Relaxed structures: InP

A uniaxial stress strained InP along [1-100]. Positive strain is tensile. The atoms and the rest of the lattice relaxed, so that the only stress is the imposed one.

InP (P63mc), relaxed in PBEsol+D3 (SIESTA):
{"group": "P6_3mc", "cell": {"a": 4.15, "c": 6.819}, "sites": [["In", "2b", "1/3", "2/3", 0.9999], ["P", "2b", "1/3", "2/3", 0.3742]]}

InP (P63mc), +0.5% uniaxial strain along [1-100], relaxed in r2SCAN (VASP):
{"group": "Cmc2_1", "cell": {"a": 4.16, "b": 7.256, "c": 6.837}, "sites": [["In", "4a", 0, 0.3332, 0.5004], ["P", "4a", 0, 0.3343, 0.1255]]}

InP (P63mc), +0.5% uniaxial strain along [1-100], relaxed in PBEsol (Quantum ESPRESSO):
{"group": "Cmc2_1", "cell": {"a": 4.138, "b": 7.216, "c": 6.799}, "sites": [["In", "4a", 0, 0.3332, 0.5005], ["P", "4a", 0, 0.3343, 0.1254]]}

InP (P63mc), +0.5% uniaxial strain along [1-100], relaxed in PBEsol+D3 (SIESTA):
{"group": "Cmc2_1", "cell": {"a": 4.141, "b": 7.223, "c": 6.813}, "sites": [["In", "4a", 0, 0.3332, 0.5003], ["P", "4a", 0, 0.3344, 0.1256]]}

InP (P63mc), +1% uniaxial strain along [1-100], relaxed in r2SCAN (VASP):
{"group": "Cmc2_1", "cell": {"a": 4.153, "b": 7.292, "c": 6.832}, "sites": [["In", "4a", 0, 0.3331, 0.5006], ["P", "4a", 0, 0.3352, 0.1253]]}

InP (P63mc), +1% uniaxial strain along [1-100], relaxed in PBEsol (Quantum ESPRESSO):
{"group": "Cmc2_1", "cell": {"a": 4.13, "b": 7.252, "c": 6.792}, "sites": [["In", "4a", 0, 0.333, 0.5007], ["P", "4a", 0, 0.3353, 0.1252]]}

InP (P63mc), +1% uniaxial strain along [1-100], relaxed in PBEsol+D3 (SIESTA):
{"group": "Cmc2_1", "cell": {"a": 4.133, "b": 7.259, "c": 6.807}, "sites": [["In", "4a", 0, 0.3331, 0.5005], ["P", "4a", 0, 0.3354, 0.1254]]}

InP (P63mc), +1.5% uniaxial strain along [1-100], relaxed in PBEsol+D3 (SIESTA):
{"group": "Cmc2_1", "cell": {"a": 4.126, "b": 7.295, "c": 6.801}, "sites": [["In", "4a", 0, 0.3329, 0.5007], ["P", "4a", 0, 0.3363, 0.1252]]}

InP (P63mc), +1.5% uniaxial strain along [1-100], other dimensions held, relaxed in PBEsol+D3 (SIESTA):
{"group": "Cmc2_1", "cell": {"a": 4.15, "b": 7.295, "c": 6.819}, "sites": [["In", "4a", 0, 0.3331, 0.5007], ["P", "4a", 0, 0.3355, 0.1252]]}
